In3FeO6 (Pc)

The starting structure is that of CrAl3O6 (Pc), with Cr replaced by Fe, and Al replaced by In.

VASP relaxed the atoms and the lattice in PBE+U, with PBE PAW potentials (O, Fe_pv, In_d), a 520 eV cutoff, Gaussian smearing of 0.05 eV, U = 5.3 eV on Fe d and 4×4×3 k-points along the computed cell's own vectors. r2SCAN was run once at that geometry, with no U, from the same starting spins. The spins are collinear and spin–orbit coupling is left out, so no moment has an orbital part. An atom's moment is the part within a sphere round it, so the atoms' moments needn't add up to the cell's. In a test, such moments on V to Ni lay typically 0.2 to 0.4 μB from measured ordered moments. In a test, a search of spin orders like the one below ended with antiparallel spins for three in four known antiferromagnets, and with parallel ones for seven in eight ferromagnets.

Computing times, on virtual CPUs of a shared server
Method | k-points | Work | Runs | Total CPU time
PBE+U (VASP) | 4×4×3 | 1 cell of 20 atoms, relaxed | 5 | 81 min
r2SCAN (VASP) | 4×4×3 | 1 cell of 20 atoms, fixed geometry | 1 | 46 min
A total includes any relaxation, mostly from another method's geometry, and further runs for band edges, spin states, other properties or references, whose cells and meshes can differ.

The PBE+U formation energy is against the pure elements, each relaxed by the same method but with no U on Fe. It includes the fitted corrections of Wang et al. (2021) that the Materials Project uses: −0.687 eV for each O and −2.256 eV for each Fe. In a test on known compounds, such values lay typically 0.05 eV per atom from measured enthalpies, and over 0.18 in one case of ten. It doesn't show whether the crystal is stable against other compounds.

Property | Method and value
Net spin moment of the 20-atom cell | PBE+U gives 0.00 μB, r2SCAN gives 0.00 μB
Formation energy | PBE+U gives −1.877 eV/atom
Volume | PBE+U gives 12.55 Å³ per atom

In PBE+U the state given has antiparallel spins that cancel, and a gap at the computed k-points. Its spins started with sizes of 5 μB on Fe. The crystal was first relaxed from a start with parallel spins, and one other pattern of signs was then tried at that geometry. That lay 36 meV per atom of Fe below the first state, so it was relaxed in its turn and is the one given. The first had parallel spins, with a net moment of 10.00 μB for this cell. An order that wasn't tried may lie lower. The relaxation kept the symmetry of the atoms and their starting spins. Any distortions of under 0.02 Å were then averaged out.

The crystal is monoclinic (Pc). Its 20-atom cell in fractional coordinates:
a, b, c = 5.773, 5.464, 7.98 Å; α, β, γ = 90°, 94.38°, 90°
O 0.66 0.6337 0.908
O 0.8472 0.8269 0.603
O 0.1505 0.8587 0.8967
O 0.3685 0.6493 0.6047
O 0.5032 0.2107 0.7418
O 0.9866 0.3067 0.7393
O 0.5032 0.7893 0.2418
O 0.66 0.3663 0.408
O 0.8472 0.1731 0.103
O 0.1505 0.1413 0.3967
O 0.9866 0.6933 0.2393
O 0.3685 0.3507 0.1047
Fe 0.7085 0.4981 0.6454
Fe 0.7085 0.5019 0.1454
In 0.2852 0.498 0.8583
In 0.7793 0.9983 0.8599
In 0.2109 0.9989 0.6429
In 0.2852 0.502 0.3583
In 0.7793 0.0017 0.3599
In 0.2109 0.0011 0.1429

Spin moments in μB, in the same order of atoms:
PBE+U: −0.04 0.09 0.00 0.06 0.06 0.09 −0.06 0.04 −0.09 0.00 −0.09 −0.06 4.29 −4.29 0.00 0.00 0.02 0.00 0.00 −0.02
r2SCAN: −0.07 0.12 0.00 0.07 0.07 0.12 −0.07 0.07 −0.12 0.00 −0.12 −0.07 4.12 −4.12 0.00 −0.01 0.02 0.00 0.01 −0.02